Relaxed structures: Sn2Ge2SSe3

Shear strain was applied to Sn2Ge2SSe3 between [001] and [100]. The strain is the decrease of the right angle between them, in hundredths of a radian. Indices refer to the conventional cell of the ordered crystal (Pm). Only the atoms relaxed in the strained cells.

Sn2Ge2SSe3 (Pm), +0.75% shear strain between [001] and [100], relaxed in r2SCAN+rVV10:
{"group": "Pm", "cell": {"a": 9.074, "b": 3.915, "c": 11.174, "beta": 90.4}, "sites": [["Ge", "1a", 0.553, 0, 0.1422], ["Ge", "1b", 0.3202, 0.5, 0.3723], ["Ge", "1b", 0.8133, 0.5, 0.3808], ["Ge", "1b", 0.9425, 0.5, 0.8671], ["S", "1a", 0.4892, 0, 0.352], ["S", "1b", 0.497, 0.5, 0.6512], ["Se", "1a", 0.2463, 0, 0.8556], ["Se", "1a", 0.7581, 0, 0.8529], ["Se", "1a", 0.995, 0, 0.3543], ["Se", "1b", 0.2617, 0.5, 0.1502], ["Se", "1b", 0.7376, 0.5, 0.1611], ["Se", "1b", 0.9923, 0.5, 0.6452], ["Sn", "1a", 0.0557, 0, 0.1096], ["Sn", "1a", 0.2002, 0, 0.6116], ["Sn", "1a", 0.684, 0, 0.6089], ["Sn", "1b", 0.454, 0.5, 0.885]]}

Sn2Ge2SSe3 (Pm), +0.75% shear strain between [001] and [100], relaxed in rVV10:
{"group": "Pm", "cell": {"a": 9.028, "b": 4.046, "c": 11.49, "beta": 90.41}, "sites": [["Ge", "1a", 0.5547, 0, 0.1439], ["Ge", "1b", 0.3227, 0.5, 0.3699], ["Ge", "1b", 0.8138, 0.5, 0.3775], ["Ge", "1b", 0.9429, 0.5, 0.8648], ["S", "1a", 0.4965, 0, 0.3533], ["S", "1b", 0.4893, 0.5, 0.6495], ["Se", "1a", 0.0019, 0, 0.3571], ["Se", "1a", 0.2382, 0, 0.8576], ["Se", "1a", 0.7519, 0, 0.856], ["Se", "1b", 0.2673, 0.5, 0.1483], ["Se", "1b", 0.7456, 0.5, 0.1573], ["Se", "1b", 0.9858, 0.5, 0.6431], ["Sn", "1a", 0.0546, 0, 0.1133], ["Sn", "1a", 0.2002, 0, 0.614], ["Sn", "1a", 0.6822, 0, 0.6125], ["Sn", "1b", 0.4523, 0.5, 0.882]]}

Sn2Ge2SSe3 (Pm), +1.5% shear strain between [001] and [100], relaxed in r2SCAN+rVV10:
{"group": "Pm", "cell": {"a": 9.074, "b": 3.915, "c": 11.174, "beta": 90.83}, "sites": [["Ge", "1a", 0.552, 0, 0.1422], ["Ge", "1b", 0.3206, 0.5, 0.3721], ["Ge", "1b", 0.8136, 0.5, 0.3806], ["Ge", "1b", 0.9434, 0.5, 0.8671], ["S", "1a", 0.4896, 0, 0.3521], ["S", "1b", 0.4968, 0.5, 0.6513], ["Se", "1a", 0.2467, 0, 0.8559], ["Se", "1a", 0.7589, 0, 0.8532], ["Se", "1a", 0.9953, 0, 0.3542], ["Se", "1b", 0.2614, 0.5, 0.15], ["Se", "1b", 0.7368, 0.5, 0.1609], ["Se", "1b", 0.992, 0.5, 0.6451], ["Sn", "1a", 0.055, 0, 0.1095], ["Sn", "1a", 0.1997, 0, 0.6117], ["Sn", "1a", 0.6835, 0, 0.6091], ["Sn", "1b", 0.4546, 0.5, 0.885]]}

Sn2Ge2SSe3 (Pm), +1.5% shear strain between [001] and [100], relaxed in rVV10:
{"group": "Pm", "cell": {"a": 9.028, "b": 4.046, "c": 11.49, "beta": 90.84}, "sites": [["Ge", "1a", 0.5535, 0, 0.144], ["Ge", "1b", 0.3232, 0.5, 0.3699], ["Ge", "1b", 0.8141, 0.5, 0.3774], ["Ge", "1b", 0.9438, 0.5, 0.8647], ["S", "1a", 0.4969, 0, 0.3534], ["S", "1b", 0.489, 0.5, 0.6495], ["Se", "1a", 0.0022, 0, 0.3569], ["Se", "1a", 0.239, 0, 0.8579], ["Se", "1a", 0.7528, 0, 0.856], ["Se", "1b", 0.2669, 0.5, 0.1482], ["Se", "1b", 0.7445, 0.5, 0.1572], ["Se", "1b", 0.9854, 0.5, 0.643], ["Sn", "1a", 0.0538, 0, 0.1133], ["Sn", "1a", 0.1998, 0, 0.6142], ["Sn", "1a", 0.6816, 0, 0.6125], ["Sn", "1b", 0.4533, 0.5, 0.8819]]}

Sn2Ge2SSe3 (Pm), +2.25% shear strain between [001] and [100], relaxed in r2SCAN+rVV10:
{"group": "Pm", "cell": {"a": 9.074, "b": 3.915, "c": 11.174, "beta": 91.26}, "sites": [["Ge", "1a", 0.5508, 0, 0.1424], ["Ge", "1b", 0.321, 0.5, 0.3723], ["Ge", "1b", 0.814, 0.5, 0.3807], ["Ge", "1b", 0.9445, 0.5, 0.867], ["S", "1a", 0.4898, 0, 0.3523], ["S", "1b", 0.4968, 0.5, 0.6511], ["Se", "1a", 0.2475, 0, 0.8559], ["Se", "1a", 0.7598, 0, 0.853], ["Se", "1a", 0.9953, 0, 0.354], ["Se", "1b", 0.2609, 0.5, 0.1501], ["Se", "1b", 0.7357, 0.5, 0.161], ["Se", "1b", 0.9916, 0.5, 0.6452], ["Sn", "1a", 0.0543, 0, 0.1096], ["Sn", "1a", 0.1992, 0, 0.6118], ["Sn", "1a", 0.6833, 0, 0.609], ["Sn", "1b", 0.4556, 0.5, 0.8847]]}

Sn2Ge2SSe3 (Pm), +2.25% shear strain between [001] and [100], relaxed in rVV10:
{"group": "Pm", "cell": {"a": 9.028, "b": 4.046, "c": 11.49, "beta": 91.27}, "sites": [["Ge", "1a", 0.5523, 0, 0.1439], ["Ge", "1b", 0.3233, 0.5, 0.3697], ["Ge", "1b", 0.8144, 0.5, 0.3772], ["Ge", "1b", 0.9451, 0.5, 0.8646], ["S", "1a", 0.497, 0, 0.3533], ["S", "1b", 0.4888, 0.5, 0.6499], ["Se", "1a", 0.0024, 0, 0.3565], ["Se", "1a", 0.2398, 0, 0.8583], ["Se", "1a", 0.754, 0, 0.8562], ["Se", "1b", 0.266, 0.5, 0.1479], ["Se", "1b", 0.7435, 0.5, 0.157], ["Se", "1b", 0.9853, 0.5, 0.643], ["Sn", "1a", 0.0528, 0, 0.1129], ["Sn", "1a", 0.1996, 0, 0.6145], ["Sn", "1a", 0.6813, 0, 0.6128], ["Sn", "1b", 0.4543, 0.5, 0.8823]]}
